Crystal record: RhAu2Zn4 (I4/mmm)

RhAu2Zn4 was built from RhPt2Zn4 (I4/mmm) by replacing Pt by Au.

How was it computed?
r2SCAN: meta-GGA DFT (our DFT code), gave the structure
PBEsol: plane-wave DFT (our DFT code), relaxed for itself

Computing times, on virtual CPUs of a shared AMD EPYC server
Method | k-points | One run
r2SCAN (our DFT code) | 8×8×8 | 51 s on 1 CPU
PBEsol (our DFT code) | 8×8×8 | 32 s on 1 CPU
LAK (VASP) | 8×8×8 | not given
OFR2 (VASP) | 8×8×8 | not given
HSE06 (our DFT code) | 7×7×7 | 55 s on 6 CPUs
sX-LDA (VASP) | 6×6×6 | not given
PBEsol+DMFT (w2dynamics) | 10×10×10 | not given
One run is the wall time to compute the 7-atom cell from scratch, at fixed geometry with those k-points, plus any analysis of its bands, orbitals and charges, which differs between methods. sX-LDA (VASP) takes its exact exchange from every second k-point along each axis. DMFT's k-points and times are for primitive cells, which can have fewer atoms, and one run covers its bands and all the iterations of its loop.

The resistivity is only the part that phonons cause in a perfect, ordered crystal, by the Boltzmann equation with harmonic phonons and no thermal expansion. In tests, half of 74 compounds measured 1.1 to 2 times r2SCAN's value, or 1.2 to 2.1 times PBEsol's, in part from their defects. A quarter measured more, carbides often several times as much, and a few about a third less than was computed. Spin-orbit coupling is left out, and can matter with Au: in tests with Ta, W, Re, Ir and Pt, leaving it out put the resistivity 4 to 36% low. The mean over directions is the inverse of the mean conductivity, and is near a polycrystal's value.

Where are the atoms?
{"space_group": "I4/mmm (No. 139)", "abc_angstrom": [5.567, 5.567, 7.235], "angles": [90, 90, 90], "sites": [["Zn", "8f", 0.25, 0.25, 0.25], ["Rh", "2a", 0, 0, 0], ["Au", "4c", 0, 0.5, 0]]}

What does the calculation predict?
Formation energy (eV/atom): r2SCAN gives −0.316, PBEsol gives −0.281
Volume per atom (Å³): r2SCAN gives 16.02, PBEsol gives 15.76
Resistivity from phonons at 300 K (mean over directions), in μΩ cm: r2SCAN gives 19.1, PBEsol gives 16.3
Bulk modulus (GPa): PBEsol gives 138

It has no band gap in r2SCAN. It has none in HSE06 or sX-LDA either. Dynamical mean-field theory (PBEsol+DMFT in w2dynamics; U = 4.5 eV and J = 0.67 eV on Rh d) describes the paramagnet at 600 K. Such results depend on U and J. The paramagnet is a Fermi liquid. It has a mass enhancement of 1.0 and no large unscreened d moment.

What is known of its stability?
At 0 K, r2SCAN finds no imaginary vibration in a supercell of 56 atoms.